Crystal record: IrCo2Pt (P4/nmm)

The starting structure is that of Co (Fm-3m), with 1/4 of the Co replaced by Ir and 1/4 of the Co replaced by Pt in one ordered arrangement.

Method
We optimised the atoms and lattice with plane-wave PBEsol in our DFT code, keeping the symmetry. We then ran the hybrid HSE06 (our DFT code) on the result. For comparison we relaxed it with the machine-learned potential MACE-MPA-0.

Computing times, on virtual CPUs of a shared AMD EPYC server
Method | k-points | One run
PBEsol (our DFT code) | 11×11×5 | 69 s on 1 CPU
r2SCAN (VASP) | 11×11×5 | not given
MS-PBEl (VASP) | 11×11×5 | not given
HSE06 (our DFT code) | 10×10×5 | 76 s on 16 CPUs
MACE-MPA-0 | n/a | under 1 s on 1 CPU
PBEsol+DMFT (w2dynamics) | 10×10×6 | not given
One run is the wall time to compute the 8-atom cell from scratch, at fixed geometry with those k-points, plus any analysis of its bands, orbitals and charges, which differs between methods. DMFT's k-points and times are for primitive cells, which can have fewer atoms, and one run covers its bands and all the iterations of its loop.

HSE06 tends to make a metal's bands too wide and its moments too large, so a GGA is often nearer to measurement. The density of states is a broadened average over interpolated bands, and can be 20% or more from the value at the Fermi level itself. Bulk IrCo2Pt was computed with parallel spins. At its relaxed geometry under PBEsol, the lower of two antiparallel starts ends within 15 meV per magnetic atom, so the true order is left open. A review of the runs doubts the spin moment per atom from HSE06 (our DFT code), as the result may owe much to the strain of another method's geometry.

Structure
The crystal is tetragonal (P4/nmm). Its primitive cell in POSCAR format:
IrCo2Pt
1.0
3.7091 0 0
0 3.7091 0
0 0 7.3141
Co Ir Pt
4 2 2
Direct
0.5 0 0.73
0.5 0.5 0.5
0 0.5 0.27
0 0 0.5
0.5 0 0.2698
0 0.5 0.7302
0.5 0.5 0
0 0 0

Stability
At 0 K, PBEsol finds no imaginary vibration at the zone centre. In PBEsol it is unstable against its elements.

Properties
Property | Method and value
Formation energy (eV/atom) | PBEsol gives 0.054, MACE-MPA-0 gives 0.031
Spin moment per atom (μB) | PBEsol gives 0.85, HSE06 gives 1.41
Volume per atom (Å³) | PBEsol gives 12.58, MACE-MPA-0 gives 13.23
Bulk modulus (GPa) | PBEsol gives 260, MACE-MPA-0 gives 257
Density of states at E_F (states/eV per atom) | PBEsol gives 1.47, HSE06 gives 0.46
Shear modulus (GPa) | PBEsol gives 129, MACE-MPA-0 gives 121

It has no band gap in PBEsol, and the states at the Fermi level are mainly Co d and Ir d. It has none in HSE06 either. Dynamical mean-field theory (PBEsol+DMFT in w2dynamics; U = 7.3 eV and J = 0.88 eV on Co d) describes the paramagnet at 600 K. Such results depend on U and J. The paramagnet is a Fermi liquid. It has a mass enhancement of 1.8 and no large unscreened d moment.